Relaxed structures: GeSb2STe3

In GeSb2STe3, one Sb atom in 8 (next to 6 Te) was replaced by As, Cd or Bi. All runs used one cell of 28 atoms, in which the atoms and the lattice relaxed.

As substituting for Sb (next to 6 Te) in GeSb2STe3 (R3m), 1 in 8, relaxed in rev-vdW-DF2 (VASP):
{"group": "R3m", "cell": {"a": 8.343, "c": 39.727}, "sites": [["As", "3a", 0, 0, 0.0675], ["Ge", "3a", 0, 0, 0.923], ["Ge", "9b", 0.1671, 0.3341, 0.2573], ["S", "3a", 0, 0, 0.211], ["S", "9b", 0.0002, 0.5001, 0.2099], ["Sb", "3a", 0, 0, 0.5054], ["Sb", "9b", 0.0017, 0.5008, 0.5105], ["Sb", "9b", 0.0027, 0.5013, 0.0746], ["Te", "3a", 0, 0, 0.363], ["Te", "3a", 0, 0, 0.629], ["Te", "3a", 0, 0, 0.7942], ["Te", "9b", 0.0005, 0.5003, 0.6273], ["Te", "9b", 0.0092, 0.5046, 0.7926], ["Te", "9b", 0.1709, 0.3418, 0.6967]]}

As substituting for Sb (next to 6 Te) in GeSb2STe3 (R3m), 1 in 8, relaxed in LDA (CP2K):
{"group": "R3m", "cell": {"a": 8.235, "c": 38.806}, "sites": [["As", "3a", 0, 0, 0.069], ["Ge", "3a", 0, 0, 0.9222], ["Ge", "9b", 0.1675, 0.3351, 0.2562], ["S", "3a", 0, 0, 0.2125], ["S", "9b", 0.0036, 0.5018, 0.2115], ["Sb", "3a", 0, 0, 0.5068], ["Sb", "9b", 0.0005, 0.5003, 0.5108], ["Sb", "9b", 0.0023, 0.5011, 0.0739], ["Te", "3a", 0, 0, 0.3618], ["Te", "3a", 0, 0, 0.6283], ["Te", "3a", 0, 0, 0.7946], ["Te", "9b", 0.0005, 0.5003, 0.6267], ["Te", "9b", 0.0098, 0.5049, 0.7929], ["Te", "9b", 0.1721, 0.3442, 0.6962]]}

Cd substituting for Sb (next to 6 Te) in GeSb2STe3 (R3m), 1 in 8, relaxed in rev-vdW-DF2 (VASP):
{"group": "R3m", "cell": {"a": 8.333, "c": 39.925}, "sites": [["Cd", "3a", 0, 0, 0.575], ["Ge", "3a", 0, 0, 0.4237], ["Ge", "9b", 0.168, 0.336, 0.7568], ["S", "3a", 0, 0, 0.7107], ["S", "9b", 0.0046, 0.5023, 0.7104], ["Sb", "3a", 0, 0, 0.0088], ["Sb", "9b", 0.1678, 0.3356, 0.3424], ["Sb", "9b", 0.1679, 0.3358, 0.9053], ["Te", "3a", 0, 0, 0.127], ["Te", "3a", 0, 0, 0.2935], ["Te", "3a", 0, 0, 0.8612], ["Te", "9b", 0.0015, 0.5008, 0.1273], ["Te", "9b", 0.0058, 0.5029, 0.2936], ["Te", "9b", 0.1688, 0.3375, 0.1976]]}

Cd substituting for Sb (next to 6 Te) in GeSb2STe3 (R3m), 1 in 8, relaxed in LDA (CP2K):
{"group": "R3m", "cell": {"a": 8.22, "c": 39.017}, "sites": [["Cd", "3a", 0, 0, 0.4253], ["Ge", "3a", 0, 0, 0.5773], ["Ge", "9b", 0.0033, 0.5016, 0.5773], ["S", "3a", 0, 0, 0.2876], ["S", "9b", 0.1688, 0.3377, 0.6214], ["Sb", "3a", 0, 0, 0.991], ["Sb", "9b", 0.0021, 0.501, 0.9903], ["Sb", "9b", 0.0022, 0.5011, 0.4284], ["Te", "3a", 0, 0, 0.1398], ["Te", "3a", 0, 0, 0.706], ["Te", "3a", 0, 0, 0.8732], ["Te", "9b", 0.0057, 0.5028, 0.1364], ["Te", "9b", 0.1675, 0.335, 0.2065], ["Te", "9b", 0.1699, 0.3397, 0.0396]]}

Bi substituting for Sb (next to 6 Te) in GeSb2STe3 (R3m), 1 in 8, relaxed in rev-vdW-DF2 (VASP) (doubtful):
{"group": "R3m", "cell": {"a": 8.396, "c": 39.918}, "sites": [["Bi", "3a", 0, 0, 0.9251], ["Ge", "3a", 0, 0, 0.0763], ["Ge", "9b", 0.1671, 0.3342, 0.41], ["S", "3a", 0, 0, 0.7904], ["S", "9b", 0.1667, 0.3334, 0.1231], ["Sb", "3a", 0, 0, 0.4882], ["Sb", "9b", 0.0007, 0.5004, 0.4906], ["Sb", "9b", 0.0016, 0.5008, 0.9273], ["Te", "3a", 0, 0, 0.2063], ["Te", "3a", 0, 0, 0.3738], ["Te", "3a", 0, 0, 0.6376], ["Te", "9b", 0.0044, 0.5022, 0.2055], ["Te", "9b", 0.1667, 0.3335, 0.7062], ["Te", "9b", 0.1689, 0.3377, 0.9713]]}

Bi substituting for Sb (next to 6 Te) in GeSb2STe3 (R3m), 1 in 8, relaxed in LDA (CP2K):
{"group": "R3m", "cell": {"a": 8.284, "c": 39.011}, "sites": [["Bi", "3a", 0, 0, 0.5741], ["Ge", "3a", 0, 0, 0.4228], ["Ge", "9b", 0.001, 0.5005, 0.4225], ["S", "3a", 0, 0, 0.7116], ["S", "9b", 0.1672, 0.3344, 0.0454], ["Sb", "3a", 0, 0, 0.0122], ["Sb", "9b", 0.1668, 0.3337, 0.3434], ["Sb", "9b", 0.1674, 0.3347, 0.9055], ["Te", "3a", 0, 0, 0.1259], ["Te", "3a", 0, 0, 0.2941], ["Te", "3a", 0, 0, 0.8613], ["Te", "9b", 0.0001, 0.5, 0.1267], ["Te", "9b", 0.004, 0.502, 0.861], ["Te", "9b", 0.1689, 0.3379, 0.6283]]}
